Relaxed structures: Cd5Hg2ZnSe8

In Cd5Hg2ZnSe8, one Se atom in 16 (site 8 of 8) was replaced by S or As. All runs used one cell of 32 atoms, in which the atoms and the lattice relaxed.

Cd5Hg2ZnSe8 (P1), relaxed in r2SCAN (our DFT code):
32
Lattice="-7.9664 2.149 -0.007 -0.0002 8.5956 -0.0006 -0.9716 -2.1479 -13.1832" pbc="T T T"
Se -4.359 2.15 -12.127
Se -4.359 6.448 -12.127
Se -0.961 0 -11.555
Se -0.961 4.298 -11.556
Zn -2.164 2.149 -10.975
Zn -2.164 6.447 -10.975
Cd -6.472 2.15 -10.492
Cd -6.472 6.448 -10.492
Se -6.226 4.299 -8.978
Se -6.226 8.597 -8.978
Se -2.492 2.149 -8.535
Se -2.492 6.447 -8.535
Cd -3.858 0 -7.794
Cd -3.858 4.298 -7.794
Cd -8.167 4.299 -7.19
Cd -8.167 8.597 -7.19
Se -7.972 2.15 -5.664
Se -7.972 6.448 -5.665
Se -4.306 4.297 -5.168
Se -4.306 8.595 -5.168
Cd -5.647 2.148 -4.377
Cd -5.647 6.446 -4.377
Hg -1.985 0.002 -3.868
Hg -1.985 4.3 -3.868
Se -1.731 2.151 -2.322
Se -1.731 6.448 -2.323
Se -5.964 2.148 -1.735
Se -5.964 6.446 -1.735
Hg -7.377 4.296 -0.995
Hg -7.377 8.594 -0.995
Cd -3.615 2.149 -0.479
Cd -3.615 6.447 -0.479

Cd5Hg2ZnSe8 (P1), relaxed in PBEsol (our DFT code):
32
Lattice="-7.9032 2.1325 -0.008 -0.0004 8.5288 -0.0008 -0.9655 -2.131 -13.0704" pbc="T T T"
Se -4.333 2.134 -12.026
Se -4.333 6.398 -12.027
Se -0.953 0.001 -11.46
Se -0.953 4.265 -11.46
Zn -2.148 2.133 -10.884
Zn -2.148 6.397 -10.884
Cd -6.424 2.134 -10.401
Cd -6.425 6.398 -10.402
Se -6.177 4.266 -8.901
Se -6.177 8.531 -8.902
Se -2.474 2.132 -8.457
Se -2.474 6.397 -8.458
Cd -3.829 0 -7.724
Cd -3.829 4.265 -7.724
Cd -8.102 4.266 -7.129
Cd -8.103 8.531 -7.129
Se -7.91 2.134 -5.616
Se -7.911 6.398 -5.616
Se -4.269 4.264 -5.121
Se -4.269 8.529 -5.121
Cd -5.602 2.132 -4.346
Cd -5.602 6.396 -4.346
Hg -1.966 0.001 -3.83
Hg -1.966 4.266 -3.83
Se -1.716 2.134 -2.3
Se -1.717 6.398 -2.3
Se -5.919 2.132 -1.725
Se -5.919 6.396 -1.726
Hg -7.314 4.264 -0.99
Hg -7.314 8.528 -0.99
Cd -3.591 2.133 -0.478
Cd -3.591 6.397 -0.478

Cd5Hg2ZnSe8 (P1), relaxed in LDA (CP2K):
32
Lattice="-7.8546 2.1142 -0.0165 -0.0005 8.4549 -0.0011 -0.9735 -2.112 -12.9682" pbc="T T T"
Se -4.314 2.116 -11.935
Se -4.314 6.344 -11.936
Se -0.965 0 -11.368
Se -0.965 4.227 -11.369
Zn -2.147 2.113 -10.803
Zn -2.147 6.34 -10.803
Cd -6.401 2.116 -10.335
Cd -6.402 6.344 -10.335
Se -6.148 4.23 -8.839
Se -6.148 8.458 -8.84
Se -2.468 2.114 -8.396
Se -2.469 6.342 -8.397
Cd -3.818 0.001 -7.665
Cd -3.819 4.228 -7.665
Cd -8.066 4.23 -7.084
Cd -8.066 8.458 -7.085
Se -7.868 2.117 -5.577
Se -7.868 6.344 -5.578
Se -4.242 4.227 -5.079
Se -4.242 8.455 -5.08
Cd -5.576 2.114 -4.318
Cd -5.576 6.341 -4.319
Hg -1.957 0.003 -3.799
Hg -1.958 4.23 -3.799
Se -1.698 2.116 -2.282
Se -1.698 6.344 -2.283
Se -5.883 2.113 -1.715
Se -5.884 6.34 -1.716
Hg -7.268 4.226 -0.988
Hg -7.269 8.454 -0.988
Cd -3.569 2.115 -0.483
Cd -3.569 6.342 -0.484

S substituting for Se (site 8 of 8) in Cd5Hg2ZnSe8 (P1), 1 in 16, relaxed in r2SCAN (our DFT code):
32
Lattice="-7.9448 2.1434 -0.0061 -0.0001 8.5734 -0.0007 -0.9675 -2.1423 -13.1469" pbc="T T T"
Se -4.336 2.139 -12.111
Se -4.354 6.437 -12.072
Se -0.949 0 -11.527
Se -0.959 4.288 -11.522
Zn -2.152 2.139 -10.94
Zn -2.151 6.435 -10.933
Cd -6.439 2.15 -10.47
Cd -6.465 6.426 -10.431
Se -6.202 4.275 -8.926
Se -6.231 8.588 -8.935
Se -2.457 2.134 -8.498
Se -2.468 6.44 -8.493
Cd -3.859 0.003 -7.785
Cd -3.821 4.283 -7.766
Cd -8.124 4.232 -7.114
Cd -8.14 8.631 -7.109
S -7.956 2.145 -5.655
Se -7.963 6.432 -5.644
Se -4.319 4.274 -5.152
Se -4.299 8.586 -5.162
Cd -5.714 2.138 -4.416
Cd -5.636 6.435 -4.367
Hg -1.939 0.015 -3.933
Hg -2.003 4.277 -3.841
Se -1.712 2.122 -2.329
Se -1.727 6.454 -2.347
Se -5.952 2.135 -1.762
Se -5.941 6.436 -1.728
Hg -7.338 4.283 -0.993
Hg -7.369 8.573 -0.994
Cd -3.608 2.127 -0.499
Cd -3.59 6.446 -0.48

S substituting for Se (site 8 of 8) in Cd5Hg2ZnSe8 (P1), 1 in 16, relaxed in PBEsol (our DFT code):
32
Lattice="-7.8818 2.1269 -0.0067 -0.0003 8.5064 -0.0008 -0.9607 -2.1254 -13.0342" pbc="T T T"
Se -4.309 2.122 -12.01
Se -4.328 6.388 -11.969
Se -0.941 0 -11.431
Se -0.952 4.254 -11.427
Zn -2.135 2.122 -10.848
Zn -2.135 6.385 -10.842
Cd -6.391 2.133 -10.38
Cd -6.419 6.376 -10.34
Se -6.182 8.521 -8.858
Se -6.152 4.242 -8.848
Se -2.438 2.116 -8.419
Se -2.449 6.39 -8.415
Cd -3.83 0.003 -7.714
Cd -3.791 4.25 -7.695
Cd -8.059 4.196 -7.053
Cd -8.075 8.567 -7.047
S -7.894 2.128 -5.605
Se -7.899 6.382 -5.598
Se -4.28 4.24 -5.104
Se -4.26 8.52 -5.114
Cd -5.668 2.121 -4.386
Cd -5.587 6.386 -4.336
Hg -1.915 0.014 -3.894
Hg -1.979 4.244 -3.807
Se -1.7 2.106 -2.306
Se -1.715 6.403 -2.323
Se -5.909 2.119 -1.753
Se -5.898 6.386 -1.718
Hg -7.278 4.25 -0.989
Hg -7.306 8.507 -0.991
Cd -3.587 2.111 -0.497
Cd -3.569 6.397 -0.478

S substituting for Se (site 8 of 8) in Cd5Hg2ZnSe8 (P1), 1 in 16, relaxed in LDA (CP2K):
32
Lattice="-7.8335 2.1089 -0.016 -0.0004 8.434 -0.0011 -0.9702 -2.1068 -12.9331" pbc="T T T"
Se -4.291 2.105 -11.923
Se -4.309 6.334 -11.881
Se -0.953 -0.001 -11.339
Se -0.964 4.217 -11.336
Zn -2.136 2.103 -10.767
Zn -2.135 6.329 -10.761
Cd -6.367 2.115 -10.317
Cd -6.396 6.323 -10.277
Se -6.125 4.207 -8.79
Se -6.153 8.449 -8.799
Se -2.438 2.099 -8.359
Se -2.448 6.335 -8.355
Cd -3.821 0.003 -7.652
Cd -3.786 4.214 -7.636
Cd -8.027 4.17 -7.015
Cd -8.042 8.486 -7.011
S -7.849 2.111 -5.572
Se -7.857 6.328 -5.558
Se -4.252 4.204 -5.062
Se -4.232 8.448 -5.07
Cd -5.635 2.103 -4.352
Cd -5.561 6.332 -4.309
Hg -1.901 0.014 -3.869
Hg -1.971 4.21 -3.773
Se -1.682 2.087 -2.29
Se -1.698 6.353 -2.306
Se -5.875 2.101 -1.739
Se -5.863 6.331 -1.709
Hg -7.237 4.215 -0.986
Hg -7.263 8.433 -0.988
Cd -3.564 2.092 -0.503
Cd -3.549 6.343 -0.485

As substituting for Se (site 8 of 8) in Cd5Hg2ZnSe8 (P1), 1 in 16, relaxed in r2SCAN (our DFT code):
32
Lattice="-7.9623 2.1214 -0.0007 0.005 8.504 0.0018 -0.9631 -2.1293 -13.2936" pbc="T T T"
Se -4.371 2.129 -12.199
Se -4.357 6.365 -12.217
Se -0.952 -0.002 -11.662
Se -0.953 4.247 -11.67
Zn -2.167 2.123 -11.061
Zn -2.162 6.374 -11.064
Cd -6.474 2.117 -10.551
Cd -6.47 6.375 -10.599
Se -6.235 4.265 -9.038
Se -6.222 8.478 -9.033
Se -2.512 2.126 -8.621
Se -2.51 6.371 -8.626
Cd -3.882 -0.004 -7.796
Cd -3.885 4.249 -7.821
Cd -8.196 4.214 -7.264
Cd -8.196 8.524 -7.272
As -7.846 2.112 -5.755
Se -7.95 6.372 -5.701
Se -4.234 4.249 -5.183
Se -4.206 8.516 -5.159
Cd -5.63 2.121 -4.382
Cd -5.594 6.392 -4.428
Hg -1.699 -0.022 -4.029
Hg -1.898 4.252 -3.854
Se -1.787 2.088 -2.328
Se -1.785 6.401 -2.312
Se -5.995 6.372 -1.778
Se -5.965 2.129 -1.73
Hg -7.438 4.247 -1.009
Hg -7.418 8.508 -1.012
Cd -3.641 2.13 -0.451
Cd -3.68 6.37 -0.475

As substituting for Se (site 8 of 8) in Cd5Hg2ZnSe8 (P1), 1 in 16, relaxed in PBEsol (our DFT code):
32
Lattice="-7.9097 2.108 -0.0049 0.002 8.4393 0 -0.9621 -2.11 -13.159" pbc="T T T"
Se -4.35 2.119 -12.08
Se -4.336 6.32 -12.102
Se -0.948 4.217 -11.554
Se -0.946 0 -11.547
Zn -2.155 2.109 -10.953
Zn -2.151 6.329 -10.955
Cd -6.432 6.331 -10.497
Cd -6.437 2.106 -10.446
Se -6.199 4.238 -8.947
Se -6.186 8.418 -8.945
Se -2.504 2.113 -8.528
Se -2.499 6.324 -8.532
Cd -3.86 -0.003 -7.715
Cd -3.867 4.221 -7.739
Cd -8.151 4.186 -7.193
Cd -8.146 8.469 -7.2
As -7.8 2.105 -5.694
Se -7.904 6.329 -5.651
Se -4.206 4.216 -5.124
Se -4.187 8.446 -5.103
Cd -5.597 2.103 -4.352
Cd -5.57 6.339 -4.395
Hg -1.721 -0.012 -3.986
Hg -1.888 4.227 -3.817
Se -1.77 2.076 -2.306
Se -1.766 6.36 -2.293
Se -5.957 6.323 -1.765
Se -5.924 2.112 -1.719
Hg -7.38 4.212 -1.01
Hg -7.363 8.443 -1.012
Cd -3.619 2.117 -0.452
Cd -3.655 6.321 -0.482

As substituting for Se (site 8 of 8) in Cd5Hg2ZnSe8 (P1), 1 in 16, relaxed in LDA (CP2K):
32
Lattice="-7.864 2.0913 -0.0131 0.0016 8.3711 -0.0006 -0.9699 -2.0918 -13.046" pbc="T T T"
Se -4.329 2.103 -11.98
Se -4.314 6.27 -12.003
Se -0.958 4.183 -11.452
Se -0.954 0 -11.444
Zn -2.153 2.09 -10.862
Zn -2.149 6.276 -10.864
Cd -6.411 2.091 -10.37
Cd -6.406 6.281 -10.423
Se -6.173 4.206 -8.876
Se -6.16 8.351 -8.876
Se -2.499 2.096 -8.459
Se -2.493 6.274 -8.461
Cd -3.852 -0.002 -7.654
Cd -3.857 4.188 -7.676
Cd -8.117 4.147 -7.137
Cd -8.109 8.411 -7.143
As -7.767 2.092 -5.645
Se -7.861 6.28 -5.615
Se -4.178 4.181 -5.077
Se -4.167 8.377 -5.058
Cd -5.548 6.284 -4.365
Cd -5.579 2.088 -4.329
Hg -1.738 -0.013 -3.946
Hg -1.876 4.193 -3.789
Se -1.751 2.063 -2.287
Se -1.747 6.309 -2.274
Se -5.925 6.273 -1.753
Se -5.891 2.096 -1.71
Hg -7.336 4.178 -1.003
Hg -7.318 8.378 -1.006
Cd -3.599 2.101 -0.461
Cd -3.635 6.27 -0.489
